Relaxed structures: Ga2TeSe

Sheets with different numbers of (0001) layers were taken from layered Ga2TeSe, stacked as in the bulk. Each sheet stands free in vacuum, and its atoms and in-plane lattice relaxed.

Ga2TeSe (P3m1), relaxed in PBE+D3(BJ):
{"group": "P3m1", "cell": {"a": 3.938, "c": 16.17}, "sites": [["Ga", "1b", "1/3", "2/3", 0.4287], ["Ga", "1b", "1/3", "2/3", 0.5797], ["Ga", "1c", "2/3", "1/3", 0.0784], ["Ga", "1c", "2/3", "1/3", 0.9274], ["Se", "1a", 0, 0, 0.1468], ["Se", "1c", "2/3", "1/3", 0.648], ["Te", "1a", 0, 0, 0.8447], ["Te", "1c", "2/3", "1/3", 0.3463]]}
